Relaxed structures: Lu2Ni2In

In Lu2Ni2In, one In atom in 6 was replaced by Mg, Ga or Hg. All runs used one cell of 30 atoms, in which the atoms and the lattice relaxed.

Lu2Ni2In (P4/mbm), relaxed in r2SCAN:
{"group": "P4/mbm", "cell": {"a": 7.259, "c": 3.522}, "sites": [["In", "2b", 0, 0, 0.5], ["Lu", "4g", 0.174, 0.674, 0], ["Ni", "4h", 0.1194, 0.3806, 0.5]]}

Lu2Ni2In (P4/mbm), relaxed in PBEsol:
{"group": "P4/mbm", "cell": {"a": 7.193, "c": 3.502}, "sites": [["In", "2b", 0, 0, 0.5], ["Lu", "4g", 0.1737, 0.6737, 0], ["Ni", "4h", 0.1202, 0.3798, 0.5]]}

Mg substituting for In in Lu2Ni2In (P4/mbm), 1 in 6, relaxed in r2SCAN:
{"group": "P4/m", "cell": {"a": 7.25, "c": 10.615}, "sites": [["In", "1c", 0.5, 0.5, 0], ["In", "2g", 0, 0, 0.331], ["In", "2h", 0.5, 0.5, 0.3356], ["Lu", "4k", 0.1731, 0.6743, 0.5], ["Lu", "8l", 0.1758, 0.6722, 0.1677], ["Mg", "1a", 0, 0, 0], ["Ni", "4j", 0.1196, 0.3817, 0], ["Ni", "8l", 0.1193, 0.3799, 0.3329]]}

Mg substituting for In in Lu2Ni2In (P4/mbm), 1 in 6, relaxed in PBEsol:
{"group": "P4/m", "cell": {"a": 7.187, "c": 10.545}, "sites": [["In", "1c", 0.5, 0.5, 0], ["In", "2g", 0, 0, 0.3318], ["In", "2h", 0.5, 0.5, 0.3356], ["Lu", "4k", 0.1728, 0.6735, 0.5], ["Lu", "8l", 0.1754, 0.6713, 0.1675], ["Mg", "1a", 0, 0, 0], ["Ni", "4j", 0.1204, 0.3804, 0], ["Ni", "8l", 0.12, 0.3788, 0.3328]]}

Ga substituting for In in Lu2Ni2In (P4/mbm), 1 in 6, relaxed in r2SCAN:
{"group": "P4/m", "cell": {"a": 7.217, "c": 10.58}, "sites": [["Ga", "1a", 0, 0, 0], ["In", "1c", 0.5, 0.5, 0], ["In", "2g", 0, 0, 0.3357], ["In", "2h", 0.5, 0.5, 0.3289], ["Lu", "4k", 0.1753, 0.6736, 0.5], ["Lu", "8l", 0.1702, 0.6806, 0.1644], ["Ni", "4j", 0.1189, 0.3789, 0], ["Ni", "8l", 0.1205, 0.3818, 0.3322]]}

Ga substituting for In in Lu2Ni2In (P4/mbm), 1 in 6, relaxed in PBEsol:
{"group": "P4/m", "cell": {"a": 7.151, "c": 10.527}, "sites": [["Ga", "1a", 0, 0, 0], ["In", "1c", 0.5, 0.5, 0], ["In", "2g", 0, 0, 0.3358], ["In", "2h", 0.5, 0.5, 0.3288], ["Lu", "4k", 0.175, 0.6731, 0.5], ["Lu", "8l", 0.1697, 0.6801, 0.1645], ["Ni", "4j", 0.1195, 0.3777, 0], ["Ni", "8l", 0.1212, 0.3809, 0.3323]]}

Hg substituting for In in Lu2Ni2In (P4/mbm), 1 in 6, relaxed in r2SCAN:
{"group": "P4/m", "cell": {"a": 7.242, "c": 10.591}, "sites": [["Hg", "1a", 0, 0, 0], ["In", "1c", 0.5, 0.5, 0], ["In", "2g", 0, 0, 0.338], ["In", "2h", 0.5, 0.5, 0.3316], ["Lu", "4k", 0.1748, 0.6733, 0.5], ["Lu", "8l", 0.1722, 0.678, 0.1662], ["Ni", "4j", 0.123, 0.3868, 0], ["Ni", "8l", 0.1199, 0.3813, 0.3322]]}

Hg substituting for In in Lu2Ni2In (P4/mbm), 1 in 6, relaxed in PBEsol:
{"group": "P4/m", "cell": {"a": 7.179, "c": 10.525}, "sites": [["Hg", "1a", 0, 0, 0], ["In", "1c", 0.5, 0.5, 0], ["In", "2g", 0, 0, 0.3378], ["In", "2h", 0.5, 0.5, 0.3314], ["Lu", "4k", 0.1745, 0.6727, 0.5], ["Lu", "8l", 0.1719, 0.6773, 0.166], ["Ni", "4j", 0.1229, 0.3844, 0], ["Ni", "8l", 0.1205, 0.3803, 0.3323]]}
